Crystal record: Pd2Se3S (P21)

The starting structure is that of PdSe2 (Pbca), with 1/4 of the Se replaced by S in one ordered arrangement.

We optimised the atoms and lattice with plane-wave rev-vdW-DF2 in Quantum ESPRESSO, keeping the symmetry.

Computing times, on virtual CPUs of a shared server
Method | k-points | One run
rev-vdW-DF2 (Quantum ESPRESSO) | 5×5×4 | 6.5 min on 8 CPUs
rSCAN (VASP) | 5×5×4 | not given
One run is the wall time to compute the 12-atom cell from scratch, at fixed geometry with those k-points, plus any analysis of its bands, orbitals and charges, which differs between methods.

The density of states is a broadened average over interpolated bands, and can be 20% or more from the value at the Fermi level itself. The orbitals' densities at the program's own Fermi level add up to more than the rev-vdW-DF2 density of states. Two such values in three are over 10% too low, and some by half. The formation energy's elemental references include the S8 molecule.

data_Pd2Se3S
_symmetry_space_group_name_H-M 'P21'
_symmetry_Int_Tables_number 4
_cell_length_a 5.779
_cell_length_b 5.875
_cell_length_c 7.373
_cell_angle_alpha 90
_cell_angle_beta 90.42
_cell_angle_gamma 90
loop_
_atom_site_label
_atom_site_fract_x
_atom_site_fract_y
_atom_site_fract_z
S1 0.3926 0.6186 0.337
Se1 0.6117 0.3842 0.1616
Se2 0.1168 0.1154 0.359
Se3 0.1058 0.3855 0.8495
Pd1 0.4966 0.494 0.7444
Pd2 0.0098 0.5023 0.2565

Property | rev-vdW-DF2
Formation energy (eV/atom) | −0.275
Volume per atom (Å³) | 20.86
Density of states within 0.4 eV of E_F (states/eV per atom) | 0.22

It has no band gap in rev-vdW-DF2, and the states at the Fermi level are mainly Se p and Pd d.